Relaxed structures: CdZn4S5

Shear strain was applied to CdZn4S5 between [0001] and [11-20]. The strain is the decrease of the right angle between them, in hundredths of a radian. Indices refer to the conventional cell of the ordered crystal (R3m). Only the atoms relaxed in the strained cells.

CdZn4S5 (R3m), relaxed in HSE06:
{"group": "R3m", "cell": {"a": 3.891, "c": 48.056}, "sites": [["Cd", "3a", 0, 0, 0.1323], ["S", "3a", 0, 0, 0.0796], ["S", "3a", 0, 0, 0.2188], ["S", "3a", 0, 0, 0.4877], ["S", "3a", 0, 0, 0.6814], ["S", "3a", 0, 0, 0.9501], ["Zn", "3a", 0, 0, 0.2677], ["Zn", "3a", 0, 0, 0.5364], ["Zn", "3a", 0, 0, 0.7303], ["Zn", "3a", 0, 0, 0.999]]}

CdZn4S5 (R3m), +1.8% shear strain between [0001] and [11-20], relaxed in HSE06:
10
Lattice="-0.0175 -1.9456 -3.3699 -0.0349 -3.8912 0 -16.0013 1.8011 1.1233" pbc="T T T"
S -12.227 -4.023 -2.247
Cd -9.695 -3.958 -2.245
S -5.538 -3.935 -2.246
Zn -3.19 -3.914 -2.247
S -8.619 -2.02 -1.122
Zn -6.276 -1.987 -1.123
S -15.311 -0.15 -0.001
Zn -12.962 -0.129 -0.001
S -2.397 -0.026 0
Zn -0.05 -0.002 -0.001

CdZn4S5 (R3m), +1.8% shear strain between [0001] and [11-20], relaxed in PBEsol:
10
Lattice="-0.0173 -1.9196 -3.3249 -0.0346 -3.8393 0 -15.8298 1.777 1.1083" pbc="T T T"
S -12.105 -3.971 -2.217
Cd -9.604 -3.904 -2.215
S -5.471 -3.882 -2.216
Zn -3.153 -3.861 -2.217
S -8.511 -1.993 -1.107
Zn -6.2 -1.959 -1.108
S -15.151 -0.149 -0.001
Zn -12.828 -0.128 0
S -2.37 -0.025 0
Zn -0.053 -0.002 -0.001

CdZn4S5 (R3m), +1.8% shear strain between [0001] and [11-20], relaxed in r2SCAN:
10
Lattice="-0.0174 -1.9325 -3.3472 -0.0348 -3.865 0 -15.9439 1.7889 1.1157" pbc="T T T"
S -12.197 -4.001 -2.232
Cd -9.671 -3.925 -2.23
S -5.507 -3.906 -2.231
Zn -3.176 -3.887 -2.232
S -8.566 -2.001 -1.114
Zn -6.242 -1.97 -1.115
S -15.262 -0.152 -0.001
Zn -12.927 -0.134 -0.001
S -2.387 -0.026 0
Zn -0.056 -0.004 -0.001

CdZn4S5 (R3m), +3.6% shear strain between [0001] and [11-20], relaxed in HSE06:
10
Lattice="-0.0349 -1.9456 -3.3699 -0.0699 -3.8912 0 -15.9839 1.6565 1.1233" pbc="T T T"
S -12.261 -4.154 -2.248
Cd -9.73 -4.024 -2.242
S -5.573 -3.979 -2.245
Zn -3.225 -3.937 -2.247
S -8.637 -2.094 -1.118
Zn -6.294 -2.028 -1.121
S -15.311 -0.3 -0.004
Zn -12.961 -0.259 -0.003
S -2.397 -0.051 -0.001
Zn -0.049 -0.004 -0.004

CdZn4S5 (R3m), +3.6% shear strain between [0001] and [11-20], relaxed in PBEsol:
10
Lattice="-0.0346 -1.9196 -3.3249 -0.0691 -3.8393 0 -15.8125 1.6344 1.1083" pbc="T T T"
S -12.139 -4.102 -2.218
Cd -9.638 -3.969 -2.212
S -5.506 -3.924 -2.216
Zn -3.188 -3.883 -2.217
S -8.529 -2.066 -1.104
Zn -6.218 -1.997 -1.107
S -15.151 -0.298 -0.004
Zn -12.828 -0.257 -0.002
S -2.37 -0.05 -0.001
Zn -0.052 -0.004 -0.003

CdZn4S5 (R3m), +3.6% shear strain between [0001] and [11-20], relaxed in r2SCAN:
10
Lattice="-0.0348 -1.9325 -3.3472 -0.0696 -3.865 0 -15.9265 1.6454 1.1157" pbc="T T T"
S -12.231 -4.138 -2.234
Cd -9.706 -3.986 -2.226
S -5.542 -3.947 -2.23
Zn -3.211 -3.91 -2.232
S -8.584 -2.07 -1.11
Zn -6.26 -2.008 -1.114
S -15.262 -0.304 -0.004
Zn -12.927 -0.268 -0.004
S -2.387 -0.051 -0.001
Zn -0.056 -0.008 -0.004

CdZn4S5 (R3m), +5.4% shear strain between [0001] and [11-20], relaxed in HSE06:
10
Lattice="-0.0524 -1.9456 -3.3699 -0.1048 -3.8912 0 -15.9664 1.512 1.1233" pbc="T T T"
S -12.295 -4.286 -2.251
Cd -9.765 -4.09 -2.236
S -5.608 -4.023 -2.243
Zn -3.26 -3.96 -2.248
S -8.655 -2.167 -1.112
Zn -6.312 -2.069 -1.118
S -15.311 -0.451 -0.009
Zn -12.961 -0.389 -0.006
S -2.397 -0.076 -0.002
Zn -0.049 -0.006 -0.008

CdZn4S5 (R3m), +5.4% shear strain between [0001] and [11-20], relaxed in PBEsol:
10
Lattice="-0.0518 -1.9196 -3.3249 -0.1037 -3.8393 0 -15.7952 1.4918 1.1083" pbc="T T T"
S -12.172 -4.236 -2.22
Cd -9.674 -4.032 -2.206
S -5.541 -3.965 -2.214
Zn -3.222 -3.905 -2.218
S -8.547 -2.136 -1.097
Zn -6.236 -2.035 -1.104
S -15.151 -0.449 -0.009
Zn -12.827 -0.388 -0.005
S -2.37 -0.076 -0.002
Zn -0.052 -0.008 -0.008

CdZn4S5 (R3m), +5.4% shear strain between [0001] and [11-20], relaxed in r2SCAN:
10
Lattice="-0.0522 -1.9325 -3.3472 -0.1044 -3.865 0 -15.9091 1.5018 1.1157" pbc="T T T"
S -12.264 -4.275 -2.237
Cd -9.742 -4.046 -2.218
S -5.577 -3.988 -2.227
Zn -3.246 -3.932 -2.233
S -8.602 -2.139 -1.102
Zn -6.278 -2.045 -1.111
S -15.262 -0.456 -0.009
Zn -12.927 -0.402 -0.008
S -2.387 -0.076 -0.002
Zn -0.055 -0.013 -0.009
